Relaxed structures: NaAg3S2

In NaAg3S2, every Ag atom was replaced by Li, K or Au. Each began in the structure of NaAg3S2, and the atoms and the lattice relaxed within its symmetry.

NaAg3S2 (Fd-3m), relaxed in LDA (VASP):
{"group": "Fd-3m", "origin": 2, "cell": {"a": 12.027}, "sites": [["Ag", "48f", 0.0483, 0.375, 0.875], ["Na", "16c", 0, 0, 0], ["S", "32e", 0.0157, 0.0157, 0.2343]]}

NaLi3S2 (Fd-3m), relaxed in LDA (VASP):
{"group": "Fd-3m", "origin": 2, "cell": {"a": 11.511}, "sites": [["Li", "48f", 0.0845, 0.375, 0.875], ["Na", "16c", 0, 0, 0], ["S", "32e", 0.0055, 0.0055, 0.2445]]}

NaK3S2 (Fd-3m), held on the lattice of NaAg3S2, relaxed in LDA (VASP):
{"group": "Fd-3m", "origin": 2, "cell": {"a": 12.028}, "sites": [["K", "48f", 0.0871, 0.375, 0.875], ["Na", "16c", 0, 0, 0], ["S", "32e", 0.028, 0.028, 0.222]]}
